Relaxed structures: PbSnCl4

In PbSnCl4, every Cl atom was replaced by Br or I. Each began in the structure of PbSnCl4, and the atoms and the lattice relaxed within its symmetry.

PbSnBr4 (C2/m), relaxed in rev-vdW-DF2 (Quantum ESPRESSO):
{"group": "C2/m", "cell": {"a": 12.93, "b": 4.381, "c": 7.586, "beta": 101.28}, "sites": [["Br", "4i", 0.1318, 0, 0.3813], ["Br", "4i", 0.1331, 0.5, 0.8738], ["Pb", "2a", 0, 0, 0], ["Sn", "2d", 0, 0.5, 0.5]]}

PbSnBr4 (C2/m), held on the lattice of PbSnCl4, relaxed in rev-vdW-DF2 (Quantum ESPRESSO):
{"group": "C2/m", "cell": {"a": 10.8, "b": 4.428, "c": 7.67, "beta": 103.7}, "sites": [["Br", "4i", 0.1414, 0, 0.3849], ["Br", "4i", 0.1439, 0.5, 0.8769], ["Pb", "2a", 0, 0, 0], ["Sn", "2d", 0, 0.5, 0.5]]}
